Relaxed structures: YMoN3

In YMoN3, every Y atom was replaced by La, Lu or Bi. Each began in the structure of YMoN3, and the atoms and the lattice relaxed within its symmetry.

YMoN3 (Ama2), relaxed in PBEsol (VASP):
{"group": "Ama2", "cell": {"a": 3.718, "b": 14.369, "c": 5.372}, "sites": [["Mo", "4b", 0.25, 0.4115, 0.0511], ["N", "4b", 0.25, 0.0549, 0.6498], ["N", "4b", 0.25, 0.3022, 0.2316], ["N", "4b", 0.25, 0.3847, 0.7272], ["Y", "4b", 0.25, 0.1681, 0.9996]]}

YMoN3 (Ama2), relaxed in LDA (GPAW):
{"group": "Ama2", "cell": {"a": 3.684, "b": 14.199, "c": 5.308}, "sites": [["Mo", "4b", 0.25, 0.4115, 0.0511], ["N", "4b", 0.25, 0.0552, 0.6493], ["N", "4b", 0.25, 0.3023, 0.2319], ["N", "4b", 0.25, 0.3846, 0.7273], ["Y", "4b", 0.25, 0.168, 0.9996]]}

YMoN3 (Ama2), relaxed in BEEF-vdW (VASP):
{"group": "Ama2", "cell": {"a": 3.759, "b": 14.568, "c": 5.434}, "sites": [["Mo", "4b", 0.25, 0.4112, 0.0509], ["N", "4b", 0.25, 0.0552, 0.6507], ["N", "4b", 0.25, 0.3022, 0.2284], ["N", "4b", 0.25, 0.3863, 0.7292], ["Y", "4b", 0.25, 0.1668, 0.9999]]}

YMoN3 (Ama2), relaxed in rSCAN (VASP):
{"group": "Ama2", "cell": {"a": 3.738, "b": 14.439, "c": 5.394}, "sites": [["Mo", "4b", 0.25, 0.4114, 0.0509], ["N", "4b", 0.25, 0.0552, 0.6484], ["N", "4b", 0.25, 0.3027, 0.23], ["N", "4b", 0.25, 0.3852, 0.7298], ["Y", "4b", 0.25, 0.1675, 0]]}

YMoN3 (Ama2), relaxed in WC (SIESTA):
{"group": "Ama2", "cell": {"a": 3.73, "b": 14.38, "c": 5.395}, "sites": [["Mo", "4b", 0.25, 0.4112, 0.0507], ["N", "4b", 0.25, 0.0545, 0.6496], ["N", "4b", 0.25, 0.3016, 0.2325], ["N", "4b", 0.25, 0.3847, 0.7253], ["Y", "4b", 0.25, 0.1676, 0.0011]]}

LaMoN3 (Ama2), relaxed in r2SCAN (VASP):
{"group": "Ama2", "cell": {"a": 3.955, "b": 14.333, "c": 5.742}, "sites": [["La", "4b", 0.25, 0.1731, 0.9945], ["Mo", "4b", 0.25, 0.4127, 0.0456], ["N", "4b", 0.25, 0.0564, 0.6117], ["N", "4b", 0.25, 0.3131, 0.2453], ["N", "4b", 0.25, 0.3618, 0.762]]}

LaMoN3 (Ama2), relaxed in PBEsol (VASP):
{"group": "Ama2", "cell": {"a": 3.943, "b": 14.185, "c": 5.696}, "sites": [["La", "4b", 0.25, 0.1766, 0.9927], ["Mo", "4b", 0.25, 0.4121, 0.0442], ["N", "4b", 0.25, 0.0576, 0.6038], ["N", "4b", 0.25, 0.3142, 0.2516], ["N", "4b", 0.25, 0.3527, 0.7669]]}

LaMoN3 (Ama2), relaxed in LDA (GPAW):
{"group": "Ama2", "cell": {"a": 3.923, "b": 14.001, "c": 5.639}, "sites": [["La", "4b", 0.25, 0.1756, 0.9938], ["Mo", "4b", 0.25, 0.4121, 0.0437], ["N", "4b", 0.25, 0.058, 0.6015], ["N", "4b", 0.25, 0.3149, 0.2523], ["N", "4b", 0.25, 0.3517, 0.768]]}

LaMoN3 (Ama2), relaxed in BEEF-vdW (VASP):
{"group": "Ama2", "cell": {"a": 3.964, "b": 14.467, "c": 5.756}, "sites": [["La", "4b", 0.25, 0.1692, 0.9955], ["Mo", "4b", 0.25, 0.4133, 0.0469], ["N", "4b", 0.25, 0.0558, 0.6217], ["N", "4b", 0.25, 0.3114, 0.2396], ["N", "4b", 0.25, 0.3706, 0.7555]]}

LaMoN3 (Ama2), relaxed in rSCAN (VASP):
{"group": "Ama2", "cell": {"a": 3.951, "b": 14.303, "c": 5.731}, "sites": [["La", "4b", 0.25, 0.1731, 0.9944], ["Mo", "4b", 0.25, 0.4127, 0.0455], ["N", "4b", 0.25, 0.0565, 0.6113], ["N", "4b", 0.25, 0.3133, 0.2453], ["N", "4b", 0.25, 0.3617, 0.7625]]}

LaMoN3 (Ama2), relaxed in WC (SIESTA):
{"group": "Ama2", "cell": {"a": 3.963, "b": 14.238, "c": 5.735}, "sites": [["La", "4b", 0.25, 0.1766, 0.996], ["Mo", "4b", 0.25, 0.412, 0.0433], ["N", "4b", 0.25, 0.0573, 0.5989], ["N", "4b", 0.25, 0.3148, 0.2535], ["N", "4b", 0.25, 0.3506, 0.7676]]}

LuMoN3 (Ama2), relaxed in PBEsol (VASP):
{"group": "Ama2", "cell": {"a": 3.658, "b": 14.376, "c": 5.258}, "sites": [["Lu", "4b", 0.25, 0.1681, 0.001], ["Mo", "4b", 0.25, 0.4107, 0.0521], ["N", "4b", 0.25, 0.0553, 0.6576], ["N", "4b", 0.25, 0.2992, 0.2296], ["N", "4b", 0.25, 0.3879, 0.7189]]}

LuMoN3 (Ama2), relaxed in LDA (GPAW):
{"group": "Ama2", "cell": {"a": 3.62, "b": 14.221, "c": 5.189}, "sites": [["Lu", "4b", 0.25, 0.1679, 0.0012], ["Mo", "4b", 0.25, 0.4107, 0.0523], ["N", "4b", 0.25, 0.0555, 0.6577], ["N", "4b", 0.25, 0.2993, 0.2296], ["N", "4b", 0.25, 0.3885, 0.7184]]}

LuMoN3 (Ama2), relaxed in BEEF-vdW (VASP):
{"group": "Ama2", "cell": {"a": 3.7, "b": 14.59, "c": 5.336}, "sites": [["Lu", "4b", 0.25, 0.1674, 0.0009], ["Mo", "4b", 0.25, 0.4103, 0.0518], ["N", "4b", 0.25, 0.0558, 0.6568], ["N", "4b", 0.25, 0.2996, 0.2269], ["N", "4b", 0.25, 0.388, 0.7227]]}

LuMoN3 (Ama2), relaxed in rSCAN (VASP):
{"group": "Ama2", "cell": {"a": 3.678, "b": 14.442, "c": 5.282}, "sites": [["Lu", "4b", 0.25, 0.1677, 0.001], ["Mo", "4b", 0.25, 0.4105, 0.0519], ["N", "4b", 0.25, 0.0558, 0.6557], ["N", "4b", 0.25, 0.2998, 0.2283], ["N", "4b", 0.25, 0.3877, 0.7222]]}

LuMoN3 (Ama2), relaxed in WC (SIESTA):
{"group": "Ama2", "cell": {"a": 3.667, "b": 14.385, "c": 5.282}, "sites": [["Lu", "4b", 0.25, 0.1679, 0.0021], ["Mo", "4b", 0.25, 0.4103, 0.0517], ["N", "4b", 0.25, 0.0548, 0.6577], ["N", "4b", 0.25, 0.2986, 0.2307], ["N", "4b", 0.25, 0.3879, 0.717]]}

BiMoN3 (Ama2), relaxed in PBEsol (VASP):
{"group": "Ama2", "cell": {"a": 3.762, "b": 14.398, "c": 5.664}, "sites": [["Bi", "4b", 0.25, 0.1684, 0.0152], ["Mo", "4b", 0.25, 0.412, 0.0475], ["N", "4b", 0.25, 0.0539, 0.6258], ["N", "4b", 0.25, 0.3017, 0.228], ["N", "4b", 0.25, 0.3792, 0.7427]]}

BiMoN3 (Ama2), relaxed in LDA (GPAW):
{"group": "Ama2", "cell": {"a": 3.73, "b": 14.211, "c": 5.606}, "sites": [["Bi", "4b", 0.25, 0.1682, 0.0157], ["Mo", "4b", 0.25, 0.412, 0.0471], ["N", "4b", 0.25, 0.0542, 0.6247], ["N", "4b", 0.25, 0.3016, 0.2285], ["N", "4b", 0.25, 0.3785, 0.7432]]}

BiMoN3 (Ama2), relaxed in BEEF-vdW (VASP):
{"group": "Ama2", "cell": {"a": 3.806, "b": 14.619, "c": 5.772}, "sites": [["Bi", "4b", 0.25, 0.1681, 0.0187], ["Mo", "4b", 0.25, 0.4118, 0.0471], ["N", "4b", 0.25, 0.0536, 0.6222], ["N", "4b", 0.25, 0.3021, 0.225], ["N", "4b", 0.25, 0.3807, 0.7463]]}

BiMoN3 (Ama2), relaxed in rSCAN (VASP):
{"group": "Ama2", "cell": {"a": 3.777, "b": 14.437, "c": 5.69}, "sites": [["Bi", "4b", 0.25, 0.1686, 0.0171], ["Mo", "4b", 0.25, 0.4116, 0.0469], ["N", "4b", 0.25, 0.0539, 0.6217], ["N", "4b", 0.25, 0.3018, 0.2281], ["N", "4b", 0.25, 0.3786, 0.7454]]}

BiMoN3 (Ama2), relaxed in WC (SIESTA):
{"group": "Ama2", "cell": {"a": 3.787, "b": 14.474, "c": 5.706}, "sites": [["Bi", "4b", 0.25, 0.1667, 0.0115], ["Mo", "4b", 0.25, 0.4123, 0.0485], ["N", "4b", 0.25, 0.0537, 0.6271], ["N", "4b", 0.25, 0.3019, 0.2289], ["N", "4b", 0.25, 0.3811, 0.7432]]}

LaMoN3 (Ama2), held on the lattice of YMoN3, relaxed in r2SCAN (VASP):
{"group": "Ama2", "cell": {"a": 3.743, "b": 14.467, "c": 5.406}, "sites": [["La", "4b", 0.25, 0.1636, 0.0091], ["Mo", "4b", 0.25, 0.4161, 0.0503], ["N", "4b", 0.25, 0.0546, 0.645], ["N", "4b", 0.25, 0.3077, 0.2253], ["N", "4b", 0.25, 0.3949, 0.7297]]}

LaMoN3 (Ama2), held on the lattice of YMoN3, relaxed in PBEsol (VASP):
{"group": "Ama2", "cell": {"a": 3.718, "b": 14.369, "c": 5.372}, "sites": [["La", "4b", 0.25, 0.1642, 0.008], ["Mo", "4b", 0.25, 0.4162, 0.05], ["N", "4b", 0.25, 0.0547, 0.6467], ["N", "4b", 0.25, 0.3074, 0.2272], ["N", "4b", 0.25, 0.3942, 0.7272]]}

LaMoN3 (Ama2), held on the lattice of YMoN3, relaxed in LDA (GPAW):
{"group": "Ama2", "cell": {"a": 3.684, "b": 14.199, "c": 5.308}, "sites": [["La", "4b", 0.25, 0.1635, 0.0097], ["Mo", "4b", 0.25, 0.4167, 0.0501], ["N", "4b", 0.25, 0.0549, 0.6459], ["N", "4b", 0.25, 0.3076, 0.2265], ["N", "4b", 0.25, 0.3965, 0.7269]]}

LaMoN3 (Ama2), held on the lattice of YMoN3, relaxed in BEEF-vdW (VASP):
{"group": "Ama2", "cell": {"a": 3.758, "b": 14.57, "c": 5.433}, "sites": [["La", "4b", 0.25, 0.1633, 0.0086], ["Mo", "4b", 0.25, 0.4161, 0.0503], ["N", "4b", 0.25, 0.0545, 0.6468], ["N", "4b", 0.25, 0.3075, 0.2237], ["N", "4b", 0.25, 0.3957, 0.7298]]}

LaMoN3 (Ama2), held on the lattice of YMoN3, relaxed in rSCAN (VASP):
{"group": "Ama2", "cell": {"a": 3.738, "b": 14.44, "c": 5.394}, "sites": [["La", "4b", 0.25, 0.1635, 0.009], ["Mo", "4b", 0.25, 0.4161, 0.0502], ["N", "4b", 0.25, 0.0547, 0.6446], ["N", "4b", 0.25, 0.3078, 0.2251], ["N", "4b", 0.25, 0.3948, 0.7302]]}

LaMoN3 (Ama2), held on the lattice of YMoN3, relaxed in WC (SIESTA):
{"group": "Ama2", "cell": {"a": 3.73, "b": 14.38, "c": 5.395}, "sites": [["La", "4b", 0.25, 0.163, 0.011], ["Mo", "4b", 0.25, 0.4165, 0.0498], ["N", "4b", 0.25, 0.0544, 0.6469], ["N", "4b", 0.25, 0.3069, 0.2274], ["N", "4b", 0.25, 0.3981, 0.7242]]}
